Relaxed structures from a DFT study of interstitial C in GeO2 (P42/mnm)

They can include metastable forms and reference structures, such as a clean host or a free molecule. Learned potentials proposed many of the starting structures, and made any amorphous part.

A periodic cell (CGe32O64, charge +2), relaxed in r2SCAN:
97
Lattice="0 8.8233 -5.7402 8.8233 0 -5.7402 -8.8233 0 -5.7402" pbc="T T T"
O 0.852 7.963 -15.848
O -1.334 7.543 -14.412
O 3.046 7.495 -14.351
Ge 0.13 8.759 -14.283
Ge 4.422 8.816 -14.331
O 0.886 3.59 -12.915
O -0.847 5.309 -12.941
Ge 2.228 6.599 -12.912
Ge -2.18 6.665 -12.923
O 0.859 7.894 -12.868
O 5.271 7.942 -12.914
O -3.544 7.988 -12.934
O 3.037 3.013 -11.46
O -1.327 3.079 -11.5
Ge -4.411 4.451 -11.497
Ge -0.004 4.492 -11.494
O -3.063 5.786 -11.506
O 1.367 5.763 -11.475
O 7.369 7.408 -11.473
O -5.772 7.5 -11.5
O -1.351 7.503 -11.489
O 3.08 7.47 -11.48
Ge 4.428 8.805 -11.466
C 0.8 1.615 -10.657
O -0.365 1.101 -10.21
Ge -2.297 2.364 -10.063
O -3.586 3.609 -10.057
O -5.265 5.297 -10.058
O -0.894 5.289 -10.056
Ge -6.597 6.602 -10.061
Ge -2.22 6.633 -10.066
O 0.859 7.96 -10.055
O 5.263 3.533 -10.038
O 0.846 3.631 -10.048
O 3.563 5.243 -10.037
Ge 2.224 6.618 -10.048
Ge 6.573 6.558 -10.032
O 5.262 7.93 -10.041
O -3.565 7.966 -10.048
Ge 2.38 2.254 -9.87
O -2.983 1.32 -8.669
O -5.738 3.094 -8.653
Ge -0.02 8.819 -8.664
O 5.739 1.358 -8.624
O -1.334 3.063 -8.64
Ge -4.428 4.444 -8.609
Ge 4.46 4.427 -8.598
Ge -0.009 4.454 -8.609
O -3.097 5.747 -8.637
O 1.37 5.743 -8.623
O -7.472 5.772 -8.626
O 5.78 5.763 -8.586
O -1.362 7.439 -8.626
O 3.076 7.476 -8.617
O 3.102 3.109 -8.501
O 1.461 1.262 -8.428
Ge -6.55 2.282 -7.252
O 0.858 7.882 -7.27
O -0.822 0.85 -7.206
O -5.278 0.881 -7.18
Ge -2.186 2.19 -7.192
Ge 6.619 2.183 -7.185
O -3.573 3.523 -7.197
O 5.288 3.549 -7.155
O 0.851 3.553 -7.178
O -5.286 5.241 -7.166
O -0.878 5.274 -7.177
O 3.578 5.282 -7.183
Ge -2.27 6.562 -7.216
Ge 2.243 6.584 -7.195
O 3.625 0.889 -7.131
Ge 2.219 2.208 -7.083
O -7.804 1.306 -6.127
Ge -0.108 8.495 -5.91
Ge -4.396 -0.001 -5.751
O -3.06 1.344 -5.758
O -1.351 3.058 -5.754
O 1.337 5.772 -5.757
Ge 0.004 -0.001 -5.738
O 1.351 1.332 -5.7
O 5.855 1.308 -5.689
O 3.066 3.09 -5.707
Ge -4.41 4.384 -5.738
Ge -0.002 4.4 -5.747
O -3.088 5.715 -5.749
O -5.266 0.846 -4.302
O -0.869 0.858 -4.325
O 3.58 0.875 -4.302
Ge -2.202 2.202 -4.313
Ge 2.197 2.201 -4.302
O 0.858 3.558 -4.31
O -0.868 5.265 -4.31
Ge 4.416 0 -2.883
O 1.346 1.363 -2.874
O -1.329 3.042 -2.863
Ge 0.006 4.413 -2.879
O -0.986 0.705 -1.487

A periodic cell (CGe32O64, charge +4), relaxed in r2SCAN:
97
Lattice="0 8.8233 -5.7402 8.8233 0 -5.7402 -8.8233 0 -5.7402" pbc="T T T"
O 0.792 7.933 -15.774
O 3.025 7.523 -14.37
O 1.349 5.74 -14.321
O -1.374 7.455 -14.347
Ge -2.183 6.442 -12.996
O -3.555 7.866 -12.955
O 0.807 3.503 -12.905
O -0.812 5.265 -12.912
Ge 2.189 6.628 -12.9
O 5.249 7.948 -12.923
O 0.812 7.966 -12.91
O -1.391 3.079 -11.481
O 2.975 3.119 -11.479
Ge -0.004 4.384 -11.48
Ge 4.384 4.45 -11.48
O -3.021 5.727 -11.481
O 1.332 5.748 -11.481
O 3.027 7.507 -11.481
O 7.416 7.465 -11.481
O -1.473 7.563 -11.481
O -5.912 7.776 -11.481
Ge -2.975 8.623 -11.481
Ge 8.712 8.738 -11.48
Ge 4.396 8.816 -11.482
O -0.86 0.88 -10.057
Ge -2.253 2.206 -10.055
O 0.807 3.503 -10.056
O 5.222 3.564 -10.054
O -5.258 5.351 -10.065
Ge 2.188 6.628 -10.061
Ge 6.596 6.603 -10.057
O 0.812 7.966 -10.051
Ge 2.184 2.309 -9.996
O -3.587 3.563 -10.038
O -0.811 5.266 -10.05
O 3.535 5.298 -10.039
Ge -2.182 6.441 -9.966
Ge -6.678 6.61 -9.995
O -3.556 7.865 -10.005
O 5.25 7.947 -10.041
O 5.761 5.698 -8.652
Ge -0.041 0.004 -8.607
O 1.344 1.347 -8.611
O -3.116 1.353 -8.553
O -5.748 3.067 -8.617
O -1.361 3.086 -8.641
O 3.075 3.069 -8.604
O 7.463 3.086 -8.58
Ge -4.444 4.432 -8.611
Ge 0.009 4.409 -8.593
Ge 4.379 4.433 -8.61
O -3.062 5.698 -8.57
O 1.35 5.741 -8.64
O -1.375 7.455 -8.615
O 3.026 7.525 -8.592
Ge -4.415 8.793 -8.604
Ge 4.412 8.791 -8.619
O 3.548 0.865 -7.202
Ge 2.216 2.212 -7.174
Ge 6.57 2.206 -7.167
Ge -6.637 2.308 -7.224
Ge -2.192 2.346 -7.205
O -3.602 3.563 -7.167
O 0.868 3.561 -7.175
O 5.236 3.564 -7.183
O -5.288 5.298 -7.182
O -0.836 5.287 -7.174
O 3.565 5.352 -7.156
Ge -2.228 6.604 -7.165
Ge 2.146 6.612 -7.226
O 0.793 7.934 -7.186
O -0.942 0.849 -7.139
O -5.394 0.818 -6.93
Ge 0.096 0.071 -5.741
C -5.909 0.297 -5.739
O -7.268 1.083 -5.738
O 5.732 1.334 -5.741
O 1.364 1.374 -5.74
O -3.107 1.508 -5.74
O -1.334 3.118 -5.741
O 3.057 3.077 -5.741
Ge 0.024 4.441 -5.741
Ge 4.387 4.41 -5.741
O -3.074 5.746 -5.741
O 1.394 5.799 -5.741
O -5.392 0.817 -4.547
O -0.942 0.849 -4.343
O 3.549 0.864 -4.279
Ge 2.216 2.211 -4.307
Ge -2.192 2.346 -4.276
O 0.869 3.56 -4.306
O -0.837 5.287 -4.307
Ge -0.041 0.004 -2.874
O 1.345 1.348 -2.869
O -3.116 1.353 -2.929
Ge 0.009 4.408 -2.888
O -0.86 0.88 -1.424

A periodic cell (CGe32O64), relaxed in r2SCAN:
97
Lattice="0 8.8233 -5.7402 8.8233 0 -5.7402 -8.8233 0 -5.7402" pbc="T T T"
O 0.758 7.81 -15.675
O -1.38 7.442 -14.317
O 3.065 7.487 -14.343
Ge -0.019 8.805 -14.296
O 0.931 3.623 -12.942
O -0.861 5.257 -12.907
Ge -2.208 6.615 -12.896
Ge 2.208 6.619 -12.91
O 0.845 7.942 -12.882
O -3.565 7.962 -12.907
O 5.276 7.96 -12.913
O -1.273 3.008 -11.475
O 3.089 3.09 -11.469
Ge -4.395 4.429 -11.489
Ge 0.019 4.425 -11.483
Ge 4.428 4.429 -11.471
O -3.051 5.773 -11.474
O 1.36 5.765 -11.469
O -1.342 7.482 -11.475
O 3.075 7.472 -11.477
O -5.815 7.551 -11.476
Ge -0.005 8.819 -11.454
Ge 4.418 8.822 -11.48
O 7.393 7.394 -11.449
Ge 8.647 8.649 -11.39
C 1.154 1.156 -11.12
O -3.495 3.598 -10.07
O -5.226 5.329 -10.07
Ge -2.207 2.205 -10.032
Ge 2.232 2.235 -9.962
O 0.874 3.582 -10.034
O 5.279 3.561 -10.031
O -0.862 5.268 -10.05
O 3.56 5.279 -10.031
Ge -6.62 6.617 -10.032
Ge -2.179 6.645 -10.046
Ge 2.209 6.63 -10.034
Ge 6.569 6.569 -10.002
O 5.261 7.948 -10.034
O -3.556 7.963 -10.05
O 0.859 7.966 -10.031
O -1.015 0.757 -9.934
O -5.667 3.157 -8.779
Ge -4.404 0.011 -8.615
O -3.1 1.39 -8.598
O 5.748 1.364 -8.61
O -1.336 3.065 -8.602
O 3.076 3.077 -8.576
Ge -8.813 4.418 -8.614
Ge 0 4.425 -8.607
Ge 4.414 4.415 -8.595
Ge -4.344 4.48 -8.642
O -7.435 5.724 -8.598
O 1.363 5.749 -8.61
O 5.74 5.74 -8.579
O -3.046 5.778 -8.618
O -1.345 7.479 -8.613
O 3.047 7.506 -8.594
O 1.334 1.336 -8.531
Ge -6.37 2.453 -7.333
O -5.198 0.933 -7.204
O 3.565 0.861 -7.173
Ge -2.205 2.209 -7.169
Ge 2.198 2.2 -7.165
Ge 6.631 2.186 -7.168
O -3.562 3.559 -7.186
O 0.86 3.566 -7.173
O 5.292 3.56 -7.166
O -5.265 5.262 -7.187
O -0.865 5.276 -7.173
O 3.559 5.292 -7.166
Ge -2.212 6.612 -7.192
Ge 2.185 6.632 -7.168
O 0.768 7.876 -7.164
O -0.882 0.845 -7.142
O -7.479 1.332 -6.571
O 1.338 1.338 -5.768
O 3.075 3.076 -5.765
Ge -4.399 0.02 -5.744
O -3.059 1.361 -5.728
O 5.753 1.358 -5.731
O -1.351 3.075 -5.737
Ge -0.002 4.419 -5.74
O -3.08 5.745 -5.742
O 1.357 5.754 -5.731
Ge 2.199 2.199 -4.386
O -5.244 0.874 -4.295
O -0.859 0.86 -4.29
O 3.571 0.865 -4.327
Ge -2.194 2.21 -4.294
O 0.864 3.572 -4.327
O -0.875 5.262 -4.294
O 1.401 1.402 -2.998
Ge -4.4 0.002 -2.868
O -1.318 3.048 -2.854
Ge 0.047 0.047 -2.839
O -0.946 0.771 -1.425

A periodic cell (CGe32O64, charge +1, atomic moments summing to 0.7 μB), relaxed in r2SCAN:
97
Lattice="0 8.8233 -5.7402 8.8233 0 -5.7402 -8.8233 0 -5.7402" pbc="T T T"
O 0.832 7.891 -15.819
O -1.352 7.539 -14.403
O 3.043 7.495 -14.353
Ge 0.01 4.404 -14.335
Ge 0.109 8.788 -14.323
O 0.854 3.525 -12.883
O -0.831 5.306 -12.921
Ge 2.225 6.612 -12.913
Ge -2.182 6.655 -12.921
O 0.852 7.913 -12.896
O -3.549 7.978 -12.922
O 5.248 7.952 -12.926
O 3.024 3.024 -11.478
O -1.356 3.126 -11.491
Ge -4.399 4.432 -11.491
Ge 0.017 4.473 -11.452
O -3.061 5.775 -11.502
O 1.368 5.781 -11.489
O 7.359 7.437 -11.477
O -5.783 7.505 -11.499
O -1.361 7.509 -11.49
O 3.074 7.484 -11.478
Ge 0.004 8.821 -11.489
Ge 4.428 8.815 -11.475
C 0.732 1.687 -10.801
O -0.406 1.062 -10.27
Ge -2.247 2.334 -10.067
O -5.256 5.288 -10.056
Ge -6.599 6.591 -10.05
Ge -2.237 6.641 -10.065
O 0.847 7.949 -10.064
O -3.59 7.973 -10.055
O 5.261 3.531 -10.042
O -3.583 3.574 -10.046
O 0.938 3.819 -9.963
O -0.899 5.32 -10.04
O 3.567 5.251 -10.039
Ge 2.223 6.617 -10.043
Ge 6.579 6.561 -10.034
O 5.263 7.929 -10.05
Ge 2.235 2.328 -9.9
O -2.953 1.308 -8.673
Ge -0.025 8.812 -8.664
Ge 4.391 0.024 -8.612
O -5.767 3.088 -8.629
O -1.314 3.074 -8.636
Ge -4.433 4.423 -8.606
Ge 4.446 4.412 -8.599
Ge -0.006 4.504 -8.583
O -7.45 5.734 -8.607
O -3.101 5.743 -8.633
O 5.782 5.749 -8.589
O 1.398 5.769 -8.598
O -1.406 7.475 -8.628
O 3.083 7.496 -8.618
Ge 4.439 8.821 -8.626
O 3.095 3.095 -8.52
O 1.418 1.295 -8.448
O 0.782 7.772 -7.311
O -5.228 0.898 -7.206
O -0.827 0.856 -7.203
Ge -6.587 2.216 -7.231
Ge -2.177 2.197 -7.194
Ge 6.639 2.179 -7.183
O -3.567 3.519 -7.197
O 5.284 3.535 -7.16
O 0.849 3.568 -7.16
O -5.273 5.255 -7.166
O -0.88 5.297 -7.156
O 3.59 5.282 -7.176
Ge -2.285 6.581 -7.211
Ge 2.257 6.593 -7.191
O 3.606 0.894 -7.138
Ge 2.212 2.216 -7.1
O -7.563 1 -6.088
Ge -0.051 8.474 -5.899
O -3.052 1.346 -5.758
Ge -4.421 0.027 -5.745
O 1.358 1.332 -5.707
O 5.854 1.31 -5.705
O -1.353 3.07 -5.749
O 3.062 3.091 -5.709
Ge -4.424 4.375 -5.742
Ge 0.004 4.404 -5.729
O -3.088 5.714 -5.746
O 1.357 5.754 -5.746
O -5.297 0.888 -4.306
O -0.863 0.865 -4.331
O 3.6 0.887 -4.306
Ge -2.205 2.202 -4.314
Ge 2.205 2.197 -4.3
O 0.852 3.545 -4.294
O -0.855 5.273 -4.298
O -3.068 1.348 -2.88
O 1.358 1.325 -2.894
O -1.338 3.053 -2.866
O -0.908 0.76 -1.473

A periodic cell (CGe32O64, charge +3, atomic moments summing to 0.7 μB), relaxed in r2SCAN:
97
Lattice="0 8.8233 -5.7402 8.8233 0 -5.7402 -8.8233 0 -5.7402" pbc="T T T"
O 0.827 7.949 -15.811
O 3.052 7.492 -14.359
O -1.356 7.571 -14.401
Ge 0.101 8.785 -14.303
O -0.831 5.349 -12.989
O 0.822 3.529 -12.903
Ge 2.232 6.596 -12.922
Ge -2.192 6.665 -12.932
O 0.872 7.917 -12.894
O 5.26 7.923 -12.9
O -3.565 7.955 -12.945
Ge -0.064 4.526 -11.567
O 3.051 3.059 -11.47
O -1.471 3.206 -11.502
O -3.01 5.743 -11.497
O 1.382 5.69 -11.474
O -5.778 7.496 -11.492
O -1.337 7.49 -11.491
O 3.051 7.473 -11.485
O 7.403 7.482 -11.477
Ge -4.367 8.779 -11.502
Ge 0.019 8.821 -11.477
Ge 4.404 8.808 -11.472
O 1.277 1.349 -11.349
C 0.248 2.042 -10.759
O -0.616 1.162 -10.154
O 0.727 3.184 -10.18
Ge -2.354 2.306 -10.054
O -5.239 5.303 -10.06
O 3.59 5.266 -10.053
Ge -6.583 6.59 -10.057
Ge -2.197 6.625 -10.058
Ge 2.219 6.602 -10.055
O -3.547 7.92 -10.051
O 5.244 3.498 -10.042
O -3.633 3.565 -10.048
O -0.791 5.264 -10.043
Ge 6.601 6.602 -10.04
O 0.854 7.933 -10.049
O 5.245 7.937 -10.047
Ge 2.54 2.181 -9.947
O -3.012 1.31 -8.636
O 1.466 1.309 -8.625
O -5.771 3.109 -8.632
O -1.387 3.102 -8.634
O 3.068 3.145 -8.554
Ge -4.424 4.441 -8.606
Ge 4.471 4.443 -8.612
O 1.386 5.644 -8.649
O -7.445 5.736 -8.622
O -3.031 5.719 -8.631
O 5.803 5.76 -8.607
O -1.352 7.475 -8.609
O 3.05 7.463 -8.62
Ge -4.363 8.773 -8.589
Ge 4.39 8.817 -8.625
Ge -0.072 4.449 -8.543
O -5.289 0.87 -7.155
O -0.787 0.887 -7.205
O 3.604 0.874 -7.176
Ge -2.193 2.194 -7.179
Ge 6.617 2.2 -7.185
Ge -6.574 2.266 -7.23
O -3.576 3.522 -7.188
O 0.816 3.514 -7.197
O 5.254 3.53 -7.184
O -5.248 5.274 -7.167
O 3.607 5.3 -7.185
Ge -2.243 6.592 -7.197
Ge 2.246 6.561 -7.194
O 0.89 7.894 -7.243
Ge 2.216 2.197 -7.144
O -0.854 5.312 -7.143
O -3.03 1.306 -5.758
Ge 4.415 4.432 -5.761
O 1.36 5.745 -5.754
Ge -0.01 8.552 -5.847
O 1.375 1.32 -5.737
O 5.818 1.307 -5.728
O -1.364 3.075 -5.747
O 3.045 3.096 -5.745
Ge -4.37 4.417 -5.742
Ge 0 4.396 -5.734
O -3.04 5.728 -5.741
O -5.169 0.816 -4.309
O -0.829 0.869 -4.316
O 3.576 0.887 -4.305
Ge -2.191 2.188 -4.313
Ge 2.21 2.209 -4.317
O 0.849 3.53 -4.316
O -0.839 5.292 -4.315
Ge 0.009 0.004 -2.902
O -3.017 1.299 -2.866
O 1.37 1.345 -2.859
O -1.349 3.063 -2.872
Ge 0.007 4.404 -2.904
O -0.792 0.841 -1.406

A periodic cell (CGe32O64, charge +4), relaxed in r2SCAN:
97
Lattice="0 8.8233 -5.7402 8.8233 0 -5.7402 -8.8233 0 -5.7402" pbc="T T T"
O 0.901 7.956 -15.771
O 1.32 5.758 -14.341
O -1.342 7.465 -14.341
Ge 0 8.804 -14.339
Ge 4.348 8.798 -14.343
O 0.853 3.602 -12.918
O -0.913 5.24 -12.907
Ge -2.199 6.601 -12.922
Ge 2.212 6.582 -12.927
O -3.524 7.988 -12.89
O 0.902 7.957 -12.909
O 5.299 7.98 -12.921
O -1.31 2.97 -11.527
Ge -4.401 4.399 -11.452
Ge -0.042 4.394 -11.479
O 1.298 5.73 -11.517
O -3.098 5.778 -11.503
O -5.726 7.376 -11.474
O 3.101 7.377 -11.472
Ge 0.07 8.741 -11.467
Ge -4.452 8.77 -11.461
Ge 4.373 8.773 -11.484
O 5.725 5.778 -11.442
O -1.303 7.453 -11.441
O -0.868 0.801 -10.083
Ge -2.165 2.186 -10.062
O 0.852 3.55 -10.06
Ge 2.202 6.422 -10.11
Ge -2.251 6.575 -10.095
O 5.302 7.986 -10.058
Ge 2.167 2.177 -10.036
O -3.487 3.569 -10.044
O 5.262 3.595 -10.042
O -5.262 5.227 -10.026
O 3.534 5.199 -10.045
O -0.887 5.259 -10.028
Ge -6.61 6.582 -10.014
Ge 6.625 6.601 -10.023
O 0.993 7.938 -10.016
O -3.526 7.979 -10.025
Ge -4.211 0.022 -8.606
O 1.295 1.347 -8.602
O -3.048 1.391 -8.602
O 5.627 1.396 -8.603
O -1.307 3.007 -8.602
O 3.06 3.013 -8.603
O 7.443 3.036 -8.603
O -5.69 3.06 -8.603
Ge -4.355 4.407 -8.603
Ge -0.016 4.368 -8.602
Ge 4.389 4.385 -8.603
Ge 8.786 4.425 -8.603
O 1.34 5.709 -8.602
O -3.027 5.81 -8.601
O 5.702 5.791 -8.602
O -5.731 7.418 -8.601
O 3.073 7.398 -8.603
O -1.319 7.609 -8.604
Ge 1.816 8.711 -8.587
O -5.441 0.727 -7.283
Ge 2.169 2.178 -7.169
Ge 6.501 2.265 -7.181
O -3.487 3.572 -7.16
O 5.262 3.594 -7.162
O -5.266 5.224 -7.178
O 3.539 5.199 -7.16
O -0.885 5.26 -7.175
O 0.986 7.926 -7.178
O -0.869 0.801 -7.118
O 3.475 0.793 -7.143
Ge -2.167 2.185 -7.143
Ge -6.621 2.362 -7.148
O 0.852 3.55 -7.145
Ge 2.2 6.41 -7.093
Ge -2.251 6.575 -7.107
O -7.547 1.364 -5.809
Ge -4.402 4.4 -5.751
O -1.303 7.455 -5.761
O -3.122 1.347 -5.731
O 5.708 1.346 -5.737
O 1.278 1.365 -5.657
O -5.721 3.013 -5.717
O -1.311 2.968 -5.678
O 3.101 3.017 -5.749
Ge -0.042 4.388 -5.724
O 1.301 5.723 -5.683
Ge 0.068 8.739 -5.73
O -5.351 0.791 -4.323
Ge -2.324 2.264 -4.285
Ge 2.207 2.355 -4.319
O 0.852 3.597 -4.285
O -0.912 5.239 -4.298
O 3.399 0.737 -4.194
O -1.016 0.678 -4.007
C -1.131 0.066 -2.864
O 1.263 1.535 -2.862
O -1.012 0.678 -1.723

A periodic cell (CGe32O64, charge +2), relaxed in r2SCAN:
97
Lattice="0 8.8233 -5.7402 8.8233 0 -5.7402 -8.8233 0 -5.7402" pbc="T T T"
O 0.868 7.969 -15.79
O -1.378 7.46 -14.379
O 3.075 7.508 -14.351
Ge -0.035 8.67 -14.274
O 0.921 3.571 -12.869
O -0.853 5.287 -12.95
Ge -2.215 6.622 -12.905
Ge 2.235 6.595 -12.909
O 0.834 7.87 -12.871
O -3.537 7.973 -12.934
O 5.285 7.973 -12.907
O -1.316 3.069 -11.488
Ge -0.042 4.507 -11.505
O 1.367 5.749 -11.467
O -3.092 5.767 -11.494
O -5.749 7.508 -11.49
O -1.369 7.47 -11.476
O 3.086 7.472 -11.489
O 7.444 7.461 -11.462
Ge 0.007 8.806 -11.468
Ge 4.431 8.819 -11.472
O 3.229 2.939 -11.272
O -0.629 0.994 -10.051
Ge 1.139 1.929 -10.051
Ge -2.235 2.266 -10.051
C 3.006 2.257 -10.051
O -3.557 3.566 -10.05
O 5.4 3.599 -10.05
O 0.768 3.655 -10.05
O -5.265 5.263 -10.05
O -0.912 5.308 -10.05
O 0.872 7.949 -10.051
O 5.28 7.945 -10.05
O -3.584 7.986 -10.051
O 3.6 5.262 -10.05
Ge -6.582 6.614 -10.049
Ge -2.244 6.633 -10.05
Ge 2.236 6.612 -10.05
Ge 6.605 6.564 -10.049
O 3.229 2.938 -8.828
O -3.008 1.327 -8.641
O -5.744 3.051 -8.603
O -1.316 3.069 -8.613
Ge -8.779 4.399 -8.617
Ge -4.413 4.406 -8.605
Ge 4.491 4.416 -8.628
Ge -0.042 4.507 -8.595
O 1.368 5.748 -8.633
O -7.45 5.761 -8.615
O -3.092 5.766 -8.607
O 5.77 5.764 -8.597
O -1.369 7.471 -8.624
O 3.086 7.473 -8.611
Ge 0.008 8.805 -8.635
Ge 4.43 8.819 -8.629
O 1.26 1.218 -8.416
O -0.898 0.784 -7.163
O -5.235 0.885 -7.182
O 3.586 0.884 -7.179
Ge -6.605 2.183 -7.197
Ge -2.176 2.187 -7.182
Ge 2.219 2.184 -7.165
Ge 6.649 2.187 -7.18
O -3.532 3.536 -7.184
O 5.291 3.535 -7.176
O 0.922 3.572 -7.231
O 3.537 5.204 -7.214
O -0.852 5.288 -7.15
Ge -2.216 6.621 -7.196
Ge 2.235 6.595 -7.192
O 0.832 7.868 -7.23
O -5.287 5.204 -7.146
O -7.56 1.216 -5.945
Ge -4.363 0.009 -5.776
O -1.278 3.04 -5.766
O 3.08 3.05 -5.759
Ge 4.41 4.406 -5.755
O -3.053 5.764 -5.763
Ge -0.034 8.669 -5.826
O 1.353 1.335 -5.741
O 5.814 1.326 -5.721
O -3.037 1.36 -5.742
Ge -4.334 4.417 -5.732
Ge 0.046 4.398 -5.743
O 1.374 5.761 -5.745
O -0.845 0.844 -4.311
O 3.576 0.861 -4.311
O -5.152 0.994 -4.311
Ge -2.142 2.206 -4.311
Ge 2.213 2.182 -4.31
O 0.901 3.55 -4.309
O -0.838 5.254 -4.311
O 1.354 1.334 -2.88
O -3.036 1.36 -2.878
O -1.279 3.04 -2.856
Ge -4.363 0.011 -2.845
O -0.896 0.784 -1.458

A periodic cell (CGe32O64, charge +3, atomic moments summing to 0.8 μB), relaxed in r2SCAN:
97
Lattice="0 8.8233 -5.7402 8.8233 0 -5.7402 -8.8233 0 -5.7402" pbc="T T T"
O 0.855 7.953 -15.791
O -1.377 7.461 -14.373
O 3.073 7.508 -14.354
Ge -0.025 8.646 -14.269
Ge 4.464 8.812 -14.307
O -0.852 5.284 -12.952
O 0.923 3.559 -12.862
Ge -2.212 6.619 -12.904
Ge 2.239 6.596 -12.907
O 0.849 7.881 -12.868
O -3.535 7.969 -12.943
O 5.289 7.969 -12.898
O -1.299 3.062 -11.474
Ge -0.037 4.518 -11.512
O -3.091 5.766 -11.493
O 1.367 5.753 -11.468
O -5.751 7.508 -11.488
O -1.371 7.472 -11.476
O 3.089 7.474 -11.489
O 7.447 7.461 -11.468
Ge -4.36 8.812 -11.534
Ge 0.003 8.805 -11.466
Ge 4.43 8.819 -11.466
O 3.202 2.931 -11.239
Ge -2.267 2.276 -10.05
C 3.125 2.273 -10.05
O -3.566 3.572 -10.05
O 5.386 3.595 -10.051
O -5.267 5.262 -10.05
O -0.9 5.302 -10.05
Ge -6.584 6.604 -10.051
Ge -2.244 6.63 -10.05
Ge 2.234 6.622 -10.051
Ge 6.617 6.572 -10.05
O -3.595 7.997 -10.051
O 0.868 7.951 -10.051
O -0.658 0.979 -10.05
Ge 0.973 1.945 -10.049
O 0.83 3.673 -10.05
O 3.6 5.266 -10.05
O 5.288 7.95 -10.05
O 3.203 2.93 -8.862
O -3.014 1.333 -8.635
O -5.747 3.05 -8.599
O -1.3 3.061 -8.626
Ge -8.779 4.396 -8.619
Ge -4.42 4.407 -8.603
Ge 4.507 4.447 -8.63
Ge -0.038 4.518 -8.588
O -7.448 5.758 -8.61
O -3.092 5.766 -8.607
O 1.367 5.754 -8.633
O 5.782 5.771 -8.601
O -1.371 7.472 -8.625
O 3.088 7.474 -8.613
Ge 0.004 8.804 -8.636
Ge 4.429 8.819 -8.634
O 1.31 1.215 -8.478
O -0.874 0.798 -7.174
O -5.241 0.884 -7.179
O 3.583 0.884 -7.181
Ge -6.616 2.169 -7.212
Ge -2.175 2.188 -7.181
Ge 6.649 2.188 -7.18
O -3.542 3.535 -7.175
O 5.282 3.534 -7.185
O 0.924 3.559 -7.239
O 3.538 5.205 -7.22
Ge -2.212 6.619 -7.197
Ge 2.239 6.595 -7.194
O 0.849 7.881 -7.234
Ge 2.209 2.169 -7.149
O -5.287 5.204 -7.141
O -0.852 5.284 -7.148
O -7.514 1.215 -5.882
O -1.284 3.038 -5.766
O 3.076 3.051 -5.762
Ge 4.404 4.408 -5.757
O -3.042 5.771 -5.76
O 1.375 5.757 -5.75
Ge -0.024 8.646 -5.833
O 1.35 1.33 -5.739
O 5.811 1.333 -5.725
O -3.052 1.357 -5.738
Ge -4.318 4.448 -5.731
Ge 0.046 4.394 -5.742
O -0.85 0.843 -4.311
O 3.576 0.867 -4.31
O -5.22 0.999 -4.31
Ge -2.142 2.204 -4.311
Ge 2.215 2.185 -4.31
O 0.899 3.545 -4.31
O -0.834 5.254 -4.311
O 1.35 1.329 -2.882
O -3.052 1.357 -2.883
O -1.284 3.038 -2.855
O -0.873 0.798 -1.448
